Relaxed structures: CdZn2O3

Films of CdZn2O3 with (100) faces were cut to different thicknesses. Each has the bulk's composition, and bare surfaces. Indices refer to the conventional cell of the ordered crystal (I-4m2). The in-plane lattice was held at the bulk's, and all atoms relaxed.

CdZn2O3 (I-4m2), relaxed in HSE06:
{"group": "I-4m2", "cell": {"a": 3.331, "c": 14.331}, "sites": [["Cd", "2a", 0, 0, 0], ["O", "2d", 0, 0.5, 0.75], ["O", "4f", 0, 0.5, 0.0981], ["Zn", "4e", 0, 0, 0.3257]]}

CdZn2O3 (I-4m2), relaxed in PBEsol:
{"group": "I-4m2", "cell": {"a": 3.307, "c": 14.328}, "sites": [["Cd", "2a", 0, 0, 0], ["O", "2d", 0, 0.5, 0.75], ["O", "4f", 0, 0.5, 0.0989], ["Zn", "4e", 0, 0, 0.3256]]}

CdZn2O3 (I-4m2), relaxed in r2SCAN+D4:
{"group": "I-4m2", "cell": {"a": 3.304, "c": 14.311}, "sites": [["Cd", "2a", 0, 0, 0], ["O", "2d", 0, 0.5, 0.75], ["O", "4f", 0, 0.5, 0.0993], ["Zn", "4e", 0, 0, 0.3253]]}

The (100) surface of CdZn2O3 (I-4m2), 5.0 Å film, relaxed in HSE06:
18
Lattice="3.3312 0 0 0 14.33 0 0 0 16.3073" pbc="T T F"
O 0 1.518 6.472
O 0 5.848 6.519
O 0 10.831 6.536
Cd 1.666 7.056 6.572
Zn 1.666 2.339 6.683
Zn 1.666 11.653 6.721
Cd 0 0.081 8.154
O 1.666 3.661 8.154
Zn 0 4.731 8.154
O 1.666 8.597 8.154
Zn 0 9.652 8.154
O 1.666 13.01 8.154
Zn 1.666 2.339 9.624
Zn 1.666 11.653 9.587
Cd 1.666 7.056 9.736
O 0 1.518 9.836
O 0 5.848 9.788
O 0 10.831 9.771

The (100) surface of CdZn2O3 (I-4m2), 5.0 Å film, relaxed in PBEsol:
18
Lattice="3.3073 0 0 0 14.3283 0 0 0 16.3073" pbc="T T F"
O 0 1.518 6.445
O 0 5.814 6.503
O 0 10.829 6.523
Cd 1.654 7.048 6.614
Zn 1.654 2.325 6.715
Zn 1.654 11.648 6.751
Cd 0 0.107 8.154
O 1.654 3.671 8.154
Zn 0 4.743 8.154
O 1.654 8.621 8.154
Zn 0 9.678 8.154
O 1.654 13.025 8.154
Zn 1.654 2.325 9.593
Zn 1.654 11.648 9.557
Cd 1.654 7.048 9.693
O 0 5.814 9.805
O 0 10.829 9.785
O 0 1.518 9.862

The (100) surface of CdZn2O3 (I-4m2), 5.0 Å film, relaxed in r2SCAN:
18
Lattice="3.3147 0 0 0 14.3458 0 0 0 16.3073" pbc="T T F"
O 0 1.53 6.461
O 0 5.827 6.515
O 0 10.836 6.532
Cd 1.657 7.067 6.585
Zn 1.657 2.345 6.698
Zn 1.657 11.658 6.737
Cd 0 0.095 8.154
O 1.657 3.673 8.154
Zn 0 4.741 8.154
O 1.657 8.623 8.154
Zn 0 9.673 8.154
O 1.657 13.021 8.154
Zn 1.657 2.345 9.609
Zn 1.657 11.658 9.57
Cd 1.657 7.067 9.722
O 0 1.53 9.846
O 0 5.827 9.793
O 0 10.836 9.775

The (100) surface of CdZn2O3 (I-4m2), 5.0 Å film, relaxed in r2SCAN+D4:
18
Lattice="3.3041 0 0 0 14.3098 0 0 0 16.3073" pbc="T T F"
O 0 1.523 6.456
O 0 5.806 6.511
O 0 10.803 6.529
Cd 1.652 7.053 6.582
Zn 1.652 2.345 6.695
Zn 1.652 11.631 6.736
Cd 0 0.101 8.154
O 1.652 3.663 8.154
Zn 0 4.732 8.154
O 1.652 8.598 8.154
Zn 0 9.65 8.154
O 1.652 12.988 8.154
Zn 1.652 2.345 9.612
Zn 1.652 11.631 9.571
Cd 1.652 7.053 9.726
O 0 5.806 9.796
O 0 10.803 9.779
O 0 1.523 9.851

The (100) surface of CdZn2O3 (I-4m2), 6.6 Å film, relaxed in HSE06:
24
Lattice="3.3312 0 0 0 14.33 0 0 0 17.9609" pbc="T T F"
O 0 1.658 6.428
O 0 10.78 6.51
O 0 5.745 6.564
Zn 1.666 2.463 6.727
Cd 1.666 6.968 6.674
Zn 1.666 11.592 6.738
Cd 0 0.082 7.902
Zn 0 9.593 8.085
O 1.666 13.028 8.059
Zn 0 4.728 8.211
O 1.666 8.527 8.158
O 1.666 3.651 8.278
O 0 10.816 9.683
O 0 1.362 9.803
Zn 1.666 11.893 9.75
Zn 1.666 2.428 9.876
O 0 5.863 9.902
Cd 1.666 7.247 10.059
Zn 0 4.427 11.222
Zn 0 9.628 11.234
Cd 0 14.133 11.287
O 1.666 12.91 11.397
O 1.666 3.615 11.451
O 1.666 8.823 11.533

The (100) surface of CdZn2O3 (I-4m2), 6.6 Å film, relaxed in PBEsol:
24
Lattice="3.3073 0 0 0 14.3283 0 0 0 17.9609" pbc="T T F"
O 0 1.644 6.402
O 0 5.709 6.528
O 0 10.796 6.51
Cd 1.654 6.95 6.739
Zn 1.654 2.43 6.768
Zn 1.654 11.597 6.797
Cd 0 0.1 7.911
Zn 0 9.611 8.078
O 1.654 13.036 8.102
Zn 0 4.73 8.188
O 1.654 8.551 8.164
O 1.654 3.652 8.28
O 0 10.816 9.68
O 0 1.387 9.797
Zn 1.654 11.894 9.773
Zn 1.654 2.447 9.883
O 0 5.872 9.859
Cd 1.654 7.264 10.05
Zn 0 4.433 11.164
Zn 0 9.594 11.193
Cd 0 14.114 11.222
O 1.654 12.873 11.433
O 1.654 3.632 11.451
O 1.654 8.808 11.559

The (100) surface of CdZn2O3 (I-4m2), 6.6 Å film, relaxed in r2SCAN:
24
Lattice="3.3147 0 0 0 14.3458 0 0 0 17.9609" pbc="T T F"
O 0 1.685 6.414
O 0 10.787 6.51
O 0 5.708 6.555
Zn 1.657 2.481 6.747
Cd 1.657 6.961 6.71
Zn 1.657 11.597 6.769
Cd 0 0.099 7.886
Zn 0 9.605 8.081
O 1.657 13.043 8.069
Zn 0 4.733 8.217
O 1.657 8.545 8.17
O 1.657 3.659 8.298
O 0 10.832 9.663
Zn 1.657 11.906 9.744
O 0 1.372 9.791
Zn 1.657 2.432 9.88
O 0 5.87 9.892
Cd 1.657 7.272 10.075
Zn 0 4.424 11.192
Zn 0 9.654 11.214
Cd 0 14.134 11.251
O 1.657 12.881 11.405
O 1.657 3.614 11.451
O 1.657 8.858 11.547

The (100) surface of CdZn2O3 (I-4m2), 6.6 Å film, relaxed in r2SCAN+D4:
24
Lattice="3.3041 0 0 0 14.3098 0 0 0 17.9609" pbc="T T F"
O 0 1.695 6.409
O 0 10.743 6.504
O 0 5.682 6.56
Zn 1.652 2.496 6.748
Cd 1.652 6.941 6.716
Zn 1.652 11.561 6.765
Cd 0 0.106 7.871
Zn 0 9.574 8.082
O 1.652 13.011 8.055
Zn 0 4.728 8.232
O 1.652 8.515 8.179
O 1.652 3.653 8.31
O 0 10.808 9.651
Zn 1.652 11.883 9.729
O 0 1.36 9.782
Zn 1.652 2.42 9.879
O 0 5.856 9.906
Cd 1.652 7.261 10.09
Zn 0 4.406 11.196
Zn 0 9.651 11.213
Cd 0 14.096 11.245
O 1.652 12.837 11.401
O 1.652 3.588 11.457
O 1.652 8.85 11.552

The (100) surface of CdZn2O3 (I-4m2), 8.3 Å film, relaxed in HSE06:
30
Lattice="3.3312 0 0 0 14.33 0 0 0 19.6146" pbc="T T F"
O 0 1.538 6.424
O 0 5.8 6.523
O 0 10.822 6.543
Cd 1.666 7.018 6.573
Zn 1.666 2.346 6.696
Zn 1.666 11.623 6.765
Cd 0 0.062 8.023
Zn 0 4.699 8.135
O 1.666 8.58 8.085
Zn 0 9.652 8.135
O 1.666 3.623 8.177
O 1.666 12.993 8.154
O 0 1.387 9.807
Zn 1.666 2.482 9.807
O 0 5.812 9.807
Cd 1.666 7.195 9.807
O 0 10.763 9.807
Zn 1.666 11.891 9.807
O 1.666 3.623 11.438
Zn 0 4.699 11.479
O 1.666 8.58 11.53
Zn 0 9.652 11.48
O 1.666 12.993 11.46
Cd 0 0.062 11.591
Zn 1.666 11.623 12.849
Zn 1.666 2.346 12.919
Cd 1.666 7.018 13.042
O 0 5.8 13.092
O 0 10.822 13.071
O 0 1.538 13.191

The (100) surface of CdZn2O3 (I-4m2), 8.3 Å film, relaxed in PBEsol:
30
Lattice="3.3073 0 0 0 14.3283 0 0 0 19.6146" pbc="T T F"
O 0 1.531 6.409
O 0 5.761 6.511
O 0 10.814 6.539
Cd 1.654 7.001 6.644
Zn 1.654 2.322 6.744
Zn 1.654 11.61 6.808
Cd 0 0.076 8.03
Zn 0 4.704 8.139
O 1.654 8.603 8.1
Zn 0 9.67 8.145
O 1.654 3.629 8.188
O 1.654 12.997 8.166
O 0 1.403 9.807
Zn 1.654 2.489 9.807
O 0 5.804 9.807
Cd 1.654 7.205 9.807
O 0 10.777 9.807
Zn 1.654 11.902 9.807
O 1.654 3.629 11.426
O 1.654 12.997 11.449
Zn 0 4.704 11.475
O 1.654 8.603 11.515
Zn 0 9.67 11.47
Cd 0 0.076 11.584
Zn 1.654 11.61 12.807
Zn 1.654 2.322 12.871
Cd 1.654 7.001 12.97
O 0 5.761 13.103
O 0 10.814 13.076
O 0 1.531 13.206

The (100) surface of CdZn2O3 (I-4m2), 8.3 Å film, relaxed in r2SCAN:
30
Lattice="3.3147 0 0 0 14.3458 0 0 0 19.6146" pbc="T T F"
O 0 1.549 6.416
O 0 5.774 6.524
O 0 10.827 6.545
Cd 1.657 7.023 6.603
Zn 1.657 2.349 6.719
Zn 1.657 11.626 6.792
Cd 0 0.072 8.023
Zn 0 4.701 8.142
O 1.657 8.608 8.094
Zn 0 9.674 8.144
O 1.657 3.629 8.189
O 1.657 13.002 8.163
O 0 1.401 9.807
Zn 1.657 2.488 9.807
O 0 5.805 9.807
Cd 1.657 7.207 9.807
O 0 10.781 9.807
Zn 1.657 11.907 9.807
O 1.657 3.629 11.426
Zn 0 4.701 11.473
O 1.657 8.608 11.521
Zn 0 9.674 11.47
O 1.657 13.002 11.451
Cd 0 0.072 11.592
Zn 1.657 11.626 12.823
Zn 1.657 2.349 12.896
Cd 1.657 7.023 13.011
O 0 5.774 13.091
O 0 10.827 13.069
O 0 1.549 13.199

The (100) surface of CdZn2O3 (I-4m2), 8.3 Å film, relaxed in r2SCAN+D4:
30
Lattice="3.3041 0 0 0 14.3098 0 0 0 19.6146" pbc="T T F"
O 0 1.543 6.414
O 0 5.756 6.525
O 0 10.792 6.544
Cd 1.652 7.009 6.607
Zn 1.652 2.348 6.719
Zn 1.652 11.596 6.794
Cd 0 0.074 8.024
Zn 0 4.69 8.145
O 1.652 8.587 8.099
Zn 0 9.652 8.149
O 1.652 3.618 8.192
O 1.652 12.969 8.165
O 0 1.395 9.807
Zn 1.652 2.481 9.807
O 0 5.788 9.807
Cd 1.652 7.189 9.807
O 0 10.756 9.807
Zn 1.652 11.881 9.807
O 1.652 3.618 11.422
O 1.652 12.969 11.45
Zn 0 4.69 11.47
O 1.652 8.587 11.515
Zn 0 9.652 11.465
Cd 0 0.074 11.591
Zn 1.652 11.596 12.821
Zn 1.652 2.348 12.895
Cd 1.652 7.009 13.007
O 0 5.756 13.089
O 0 10.792 13.07
O 0 1.543 13.201

The (100) surface of CdZn2O3 (I-4m2), 9.9 Å film, relaxed in HSE06:
36
Lattice="3.3312 0 0 0 14.33 0 0 0 21.2682" pbc="T T F"
O 0 1.556 6.4
O 0 5.793 6.509
Cd 1.666 7.012 6.579
O 0 10.806 6.555
Zn 1.666 2.365 6.688
Zn 1.666 11.604 6.787
Cd 0 0.051 7.959
Zn 0 4.705 8.122
O 1.666 8.555 8.099
Zn 0 9.622 8.139
O 1.666 3.633 8.174
O 1.666 12.993 8.16
O 0 1.413 9.743
Zn 1.666 2.505 9.812
O 0 5.797 9.811
O 0 10.755 9.794
Zn 1.666 11.865 9.826
Cd 1.666 7.193 9.861
Cd 0 0.028 11.407
Zn 0 4.7 11.442
O 1.666 3.59 11.474
O 1.666 8.577 11.525
Zn 0 9.67 11.456
O 1.666 12.962 11.458
Zn 1.666 2.457 13.129
O 0 5.828 13.108
O 0 10.798 13.094
Zn 1.666 11.87 13.146
O 0 1.39 13.169
Cd 1.666 7.216 13.309
Zn 0 4.439 14.481
Zn 0 9.53 14.58
O 1.666 3.641 14.713
Cd 0 14.177 14.689
O 1.666 12.958 14.759
O 1.666 8.721 14.868

The (100) surface of CdZn2O3 (I-4m2), 9.9 Å film, relaxed in PBEsol:
36
Lattice="3.3073 0 0 0 14.3283 0 0 0 21.2682" pbc="T T F"
O 0 1.542 6.385
O 0 5.752 6.489
O 0 10.807 6.567
Zn 1.654 2.332 6.738
Cd 1.654 6.991 6.662
Zn 1.654 11.596 6.849
Cd 0 0.064 7.972
Zn 0 4.705 8.116
O 1.654 8.574 8.125
O 1.654 3.632 8.185
Zn 0 9.638 8.157
O 1.654 12.999 8.197
O 0 1.432 9.743
Zn 1.654 2.515 9.82
O 0 5.79 9.793
O 0 10.767 9.803
Zn 1.654 11.874 9.846
Cd 1.654 7.2 9.878
Cd 0 0.036 11.391
Zn 0 4.709 11.422
Zn 0 9.679 11.448
O 1.654 3.603 11.466
O 1.654 8.596 11.525
O 1.654 12.954 11.475
O 0 1.41 13.143
Zn 1.654 2.474 13.111
O 0 5.834 13.072
O 0 10.796 13.083
Zn 1.654 11.869 13.153
Cd 1.654 7.228 13.296
Zn 0 4.432 14.42
Zn 0 9.496 14.53
Cd 0 14.155 14.606
O 1.654 3.643 14.701
O 1.654 12.916 14.779
O 1.654 8.706 14.883

The (100) surface of CdZn2O3 (I-4m2), 9.9 Å film, relaxed in r2SCAN:
36
Lattice="3.3147 0 0 0 14.3458 0 0 0 21.2682" pbc="T T F"
O 0 1.566 6.391
O 0 5.768 6.503
Cd 1.657 7.017 6.618
O 0 10.813 6.572
Zn 1.657 2.366 6.711
Zn 1.657 11.607 6.83
Cd 0 0.06 7.957
Zn 0 4.708 8.121
O 1.657 8.578 8.121
O 1.657 3.639 8.184
Zn 0 9.639 8.158
O 1.657 13.003 8.187
O 0 1.432 9.737
Zn 1.657 2.516 9.814
O 0 5.79 9.802
O 0 10.771 9.801
Zn 1.657 11.877 9.839
Cd 1.657 7.203 9.879
Cd 0 0.03 11.389
Zn 0 4.704 11.429
O 1.657 3.598 11.467
O 1.657 8.605 11.532
Zn 0 9.689 11.454
O 1.657 12.963 11.466
O 0 1.405 13.148
Zn 1.657 2.466 13.11
O 0 5.831 13.081
O 0 10.812 13.084
Zn 1.657 11.881 13.147
Cd 1.657 7.233 13.311
Zn 0 4.434 14.438
Zn 0 9.539 14.557
Cd 0 14.19 14.65
O 1.657 3.64 14.697
O 1.657 12.941 14.765
O 1.657 8.739 14.877

The (100) surface of CdZn2O3 (I-4m2), 9.9 Å film, relaxed in r2SCAN+D4:
36
Lattice="3.3041 0 0 0 14.3098 0 0 0 21.2682" pbc="T T F"
O 0 1.563 6.39
O 0 5.746 6.504
Cd 1.652 6.999 6.625
O 0 10.779 6.574
Zn 1.652 2.368 6.714
Zn 1.652 11.579 6.837
Cd 0 0.065 7.959
Zn 0 4.698 8.128
O 1.652 8.552 8.129
O 1.652 3.63 8.191
Zn 0 9.613 8.163
O 1.652 12.972 8.192
O 0 1.43 9.736
Zn 1.652 2.512 9.817
O 0 5.774 9.804
O 0 10.744 9.801
Zn 1.652 11.848 9.84
Cd 1.652 7.185 9.885
Cd 0 0.03 11.383
Zn 0 4.693 11.429
O 1.652 3.589 11.468
O 1.652 8.584 11.532
Zn 0 9.666 11.451
O 1.652 12.929 11.464
O 0 1.398 13.14
Zn 1.652 2.458 13.105
O 0 5.817 13.076
O 0 10.785 13.077
Zn 1.652 11.853 13.141
Cd 1.652 7.22 13.31
Zn 0 4.424 14.432
Zn 0 9.522 14.554
Cd 0 14.154 14.643
O 1.652 3.625 14.694
O 1.652 12.901 14.764
O 1.652 8.718 14.878
